Relaxed structures: TiSi

Films of TiSi with (001) faces were cut to different thicknesses. Each has the bulk's composition, and bare surfaces. The in-plane lattice was held at the bulk's, and all atoms relaxed.

TiSi (Pnma), relaxed in LDA (Quantum ESPRESSO):
{"group": "Pnma", "cell": {"a": 6.399, "b": 3.586, "c": 4.921}, "sites": [["Si", "4c", 0.0442, 0.25, 0.6467], ["Ti", "4c", 0.1762, 0.25, 0.1294]]}
